Relaxed structures: CdHgZn3Te5

Films of CdHgZn3Te5 with (010) faces were cut to different thicknesses. Each has the bulk's composition, and bare surfaces. Indices refer to the conventional cell of the ordered crystal (Cm). The in-plane lattice was held at the bulk's, and all atoms relaxed.

CdHgZn3Te5 (Cm), relaxed in HSE06:
{"group": "Cm", "cell": {"a": 23.159, "b": 4.453, "c": 6.327, "beta": 105.85}, "sites": [["Cd", "2a", 0.1026, 0.5, 0.1016], ["Hg", "2a", 0.3971, 0, 0.8954], ["Te", "2a", 0.1002, 0, 0.3726], ["Te", "2a", 0.2056, 0.5, 0.9415], ["Te", "2a", 0.2945, 0, 0.5299], ["Te", "2a", 0.3999, 0.5, 0.172], ["Te", "2a", 0.5, 0, 0.7359], ["Zn", "2a", 0.201, 0, 0.7004], ["Zn", "2a", 0.2993, 0.5, 0.2983], ["Zn", "2a", 0.4999, 0.5, 0.5024]]}

CdHgZn3Te5 (Cm), relaxed in r2SCAN:
{"group": "Cm", "cell": {"a": 23.083, "b": 4.434, "c": 6.317, "beta": 105.87}, "sites": [["Cd", "2a", 0.3969, 0, 0.8983], ["Hg", "2a", 0.1035, 0.5, 0.1057], ["Te", "2a", 0.1, 0, 0.8247], ["Te", "2a", 0.2063, 0.5, 0.4728], ["Te", "2a", 0.2938, 0, 0.0594], ["Te", "2a", 0.3998, 0.5, 0.6259], ["Te", "2a", 0.4998, 0, 0.2644], ["Zn", "2a", 0.2007, 0, 0.7021], ["Zn", "2a", 0.2991, 0.5, 0.3], ["Zn", "2a", 0.5, 0.5, 0.4967]]}

The (010) surface of CdHgZn3Te5 (Cm), 4.4 Å film, relaxed in HSE06:
20
Lattice="22.2779 0.0004 0 -0.0004 6.3273 0 0 0 15.1998" pbc="T T F"
Te 0.015 4.887 6.032
Te 17.636 4.892 6.24
Te 4.631 4.891 6.251
Te 8.961 5.102 6.424
Te 13.31 5.105 6.394
Hg 2.279 6.106 7.109
Cd 20.009 6.073 7.102
Zn 6.702 6.081 7.316
Zn 15.562 6.087 7.292
Zn 11.142 6.142 7.44
Zn 0.004 2.978 7.76
Zn 4.423 2.924 7.908
Zn 17.841 2.917 7.883
Cd 8.871 2.909 8.098
Hg 13.418 2.943 8.09
Te 2.171 1.941 8.806
Te 20.1 1.939 8.776
Te 15.77 1.727 8.949
Te 6.497 1.728 8.96
Te 11.154 1.724 9.168

The (010) surface of CdHgZn3Te5 (Cm), 4.4 Å film, relaxed in PBEsol:
20
Lattice="22.0124 0 0 -0.0005 6.2557 0 0 0 15.1998" pbc="T T F"
Te 0.009 4.832 6.019
Te 4.592 4.831 6.247
Te 17.413 4.831 6.238
Te 8.861 5.048 6.427
Te 13.145 5.06 6.395
Hg 2.256 6.037 7.114
Cd 19.764 5.999 7.112
Zn 6.63 6.007 7.331
Zn 15.372 6.016 7.307
Zn 11.008 6.076 7.461
Zn 0.002 2.948 7.739
Zn 4.366 2.888 7.893
Zn 17.636 2.879 7.869
Cd 8.758 2.871 8.088
Hg 13.263 2.909 8.086
Te 2.139 1.933 8.805
Te 19.867 1.92 8.773
Te 6.407 1.703 8.962
Te 15.598 1.703 8.952
Te 11.016 1.705 9.18

The (010) surface of CdHgZn3Te5 (Cm), 4.4 Å film, relaxed in r2SCAN:
20
Lattice="22.2034 -0.0022 0 -0.0011 6.3168 0 0 0 15.1998" pbc="T T F"
Te 0.012 4.876 6.026
Te 4.629 4.873 6.255
Te 17.563 4.873 6.251
Te 8.936 5.105 6.428
Te 13.258 5.119 6.39
Hg 2.277 6.098 7.124
Cd 19.937 6.052 7.117
Zn 6.684 6.06 7.322
Zn 15.504 6.07 7.301
Zn 11.104 6.135 7.453
Zn 0.003 2.978 7.747
Zn 4.402 2.913 7.899
Zn 17.787 2.901 7.878
Cd 8.836 2.895 8.082
Hg 13.38 2.939 8.076
Te 20.039 1.946 8.772
Te 2.157 1.962 8.81
Te 6.462 1.715 8.949
Te 15.731 1.714 8.945
Te 11.115 1.716 9.174

The (010) surface of CdHgZn3Te5 (Cm), 6.6 Å film, relaxed in HSE06:
30
Lattice="22.2779 0.0004 0 -0.0004 6.3273 0 0 0 17.3997" pbc="T T F"
Te 13.328 4.887 6.228
Te -0.002 4.665 6.332
Te 8.951 4.88 6.25
Te 4.641 4.681 6.366
Te 17.635 4.686 6.366
Hg 2.313 6.061 6.936
Zn 11.137 6.098 6.94
Cd 19.966 6.088 6.911
Zn 6.758 6.057 6.98
Zn 15.52 6.07 6.972
Te 6.619 1.697 8.7
Te 11.161 1.695 8.7
Te 15.645 1.704 8.7
Te 2.24 1.916 8.7
Te 20.027 1.915 8.7
Zn 4.5 3.395 8.7
Cd 8.898 3.428 8.7
Zn 17.765 3.403 8.7
Zn 22.272 3.446 8.7
Hg 13.401 3.516 8.7
Zn 6.758 6.057 10.42
Zn 15.52 6.07 10.428
Hg 2.313 6.061 10.463
Zn 11.137 6.098 10.46
Cd 19.966 6.088 10.488
Te 4.641 4.681 11.034
Te 17.635 4.686 11.034
Te -0.002 4.665 11.068
Te 8.951 4.88 11.15
Te 13.328 4.887 11.171

The (010) surface of CdHgZn3Te5 (Cm), 6.6 Å film, relaxed in PBEsol:
30
Lattice="22.0124 0 0 -0.0005 6.2557 0 0 0 17.3997" pbc="T T F"
Te 13.164 4.839 6.232
Te 22.005 4.592 6.348
Te 8.851 4.826 6.262
Te 4.602 4.613 6.384
Te 17.409 4.616 6.384
Hg 2.289 5.986 6.987
Zn 6.687 5.974 7.035
Zn 11.006 6.025 6.99
Zn 15.325 5.988 7.024
Cd 19.719 5.997 6.97
Te 6.537 1.694 8.7
Te 11.028 1.7 8.7
Te 15.468 1.699 8.7
Te 2.211 1.926 8.7
Te 19.789 1.911 8.7
Zn 4.449 3.372 8.7
Cd 8.786 3.417 8.7
Zn 17.558 3.377 8.7
Zn 22.001 3.424 8.7
Hg 13.252 3.504 8.7
Hg 2.289 5.986 10.412
Zn 6.687 5.974 10.365
Zn 11.006 6.025 10.409
Zn 15.325 5.988 10.375
Cd 19.719 5.997 10.43
Te 4.602 4.613 11.016
Te 17.409 4.616 11.016
Te 22.005 4.592 11.052
Te 8.851 4.826 11.138
Te 13.164 4.839 11.168

The (010) surface of CdHgZn3Te5 (Cm), 6.6 Å film, relaxed in r2SCAN:
30
Lattice="22.2034 -0.0022 0 -0.0011 6.3168 0 0 0 17.3997" pbc="T T F"
Te 13.276 4.895 6.215
Te 22.196 4.649 6.339
Te 8.927 4.88 6.25
Te 4.646 4.663 6.376
Te 17.555 4.667 6.377
Cd 19.887 6.064 6.943
Hg 2.314 6.047 6.967
Zn 6.747 6.03 7.012
Zn 15.457 6.045 7
Zn 11.099 6.08 6.967
Te 6.595 1.688 8.7
Te 11.128 1.692 8.7
Te 15.595 1.693 8.7
Te 2.23 1.944 8.7
Te 19.958 1.926 8.7
Zn 4.492 3.391 8.7
Cd 8.869 3.429 8.7
Zn 17.7 3.394 8.7
Hg 13.366 3.544 8.7
Zn 22.192 3.454 8.7
Hg 2.314 6.047 10.433
Zn 6.747 6.03 10.388
Zn 15.457 6.045 10.4
Zn 11.099 6.08 10.432
Cd 19.887 6.064 10.457
Te 4.646 4.663 11.024
Te 17.555 4.667 11.023
Te 22.196 4.649 11.061
Te 8.927 4.88 11.149
Te 13.276 4.895 11.185

The (010) surface of CdHgZn3Te5 (Cm), 8.8 Å film, relaxed in HSE06:
40
Lattice="22.2779 0.0004 0 -0.0004 6.3273 0 0 0 19.5995" pbc="T T F"
Te 0.005 4.657 6.152
Te 4.662 4.684 6.287
Te 17.612 4.675 6.298
Te 8.96 4.922 6.263
Te 13.314 4.932 6.251
Hg 2.306 5.992 6.937
Cd 19.976 5.991 6.936
Zn 6.748 6.017 7.092
Zn 15.53 6.017 7.094
Zn 11.133 6.066 7.127
Zn 0.008 3.315 8.411
Zn 4.476 3.289 8.513
Hg 13.407 3.333 8.539
Zn 17.788 3.291 8.528
Cd 8.881 3.33 8.576
Te 2.232 1.835 8.665
Te 20.046 1.84 8.662
Te 6.591 1.641 8.81
Te 15.682 1.635 8.82
Te 11.143 1.634 8.907
Te 0.004 4.797 10.693
Te 4.543 4.798 10.78
Te 17.729 4.805 10.79
Te 8.907 5.004 10.938
Te 13.37 4.999 10.935
Cd 20.02 0.167 11.023
Zn 6.649 0.127 11.071
Zn 15.615 0.125 11.087
Hg 2.268 0.169 11.06
Zn 11.147 0.151 11.188
Zn 4.391 2.853 12.505
Zn 17.887 2.853 12.508
Zn 22.272 2.902 12.472
Cd 8.837 2.827 12.664
Hg 13.445 2.829 12.663
Te 6.473 1.512 13.302
Te 15.801 1.52 13.312
Te 2.175 1.769 13.349
Te 20.099 1.758 13.336
Te 11.144 1.493 13.447

The (010) surface of CdHgZn3Te5 (Cm), 8.8 Å film, relaxed in PBEsol:
40
Lattice="22.0124 0 0 -0.0005 6.2557 0 0 0 19.5995" pbc="T T F"
Te 22.009 4.593 6.18
Te 4.62 4.617 6.315
Te 17.389 4.606 6.332
Te 8.858 4.863 6.285
Te 13.153 4.88 6.268
Hg 2.281 5.917 6.993
Cd 19.728 5.904 7.01
Zn 6.677 5.932 7.147
Zn 15.336 5.932 7.152
Zn 11.003 5.984 7.18
Zn 0.003 3.294 8.429
Zn 4.424 3.263 8.53
Cd 8.768 3.302 8.59
Hg 13.257 3.311 8.564
Zn 17.58 3.261 8.551
Te 2.202 1.841 8.681
Te 19.81 1.834 8.685
Te 6.504 1.626 8.825
Te 15.508 1.617 8.84
Te 11.008 1.621 8.924
Te 0.001 4.749 10.676
Te 4.501 4.745 10.76
Te 17.51 4.754 10.774
Te 8.804 4.962 10.914
Te 13.208 4.968 10.919
Zn 6.574 0.133 11.049
Hg 2.251 0.183 11.036
Cd 19.775 0.174 11.01
Zn 15.431 0.135 11.07
Zn 11.009 0.166 11.17
Zn 4.33 2.804 12.448
Zn 22.009 2.856 12.419
Zn 17.683 2.804 12.453
Cd 8.722 2.776 12.59
Hg 13.288 2.789 12.607
Te 6.383 1.478 13.267
Te 15.627 1.489 13.285
Te 19.865 1.735 13.315
Te 2.147 1.752 13.331
Te 11.003 1.466 13.419

The (010) surface of CdHgZn3Te5 (Cm), 8.8 Å film, relaxed in r2SCAN:
40
Lattice="22.2034 -0.0022 0 -0.0011 6.3168 0 0 0 19.5995" pbc="T T F"
Te -0.002 4.635 6.159
Te 13.262 4.947 6.247
Te 4.666 4.662 6.302
Te 17.533 4.652 6.318
Te 8.937 4.927 6.269
Hg 2.304 5.967 6.968
Cd 19.899 5.958 6.972
Zn 6.733 5.991 7.118
Zn 15.468 5.993 7.122
Zn 11.096 6.053 7.157
Zn 0.003 3.32 8.418
Zn 4.464 3.285 8.522
Hg 13.374 3.346 8.544
Zn 17.728 3.284 8.543
Cd 8.846 3.333 8.582
Te 19.979 1.846 8.662
Te 2.222 1.855 8.662
Te 6.561 1.632 8.809
Te 15.64 1.623 8.824
Te 11.105 1.632 8.915
Te 0.002 4.792 10.685
Te 4.538 4.782 10.775
Te 17.662 4.789 10.791
Te 8.877 5.006 10.938
Te 13.323 5.012 10.937
Cd 19.948 0.174 11.018
Zn 6.626 0.127 11.056
Zn 15.566 0.126 11.077
Hg 2.272 0.189 11.056
Zn 11.105 0.16 11.181
Zn 22.198 2.893 12.443
Zn 4.367 2.835 12.478
Zn 17.835 2.831 12.482
Cd 8.798 2.801 12.627
Hg 13.406 2.808 12.632
Te 6.432 1.495 13.281
Te 15.768 1.502 13.298
Te 20.039 1.767 13.331
Te 11.1 1.475 13.44
Te 2.161 1.79 13.352
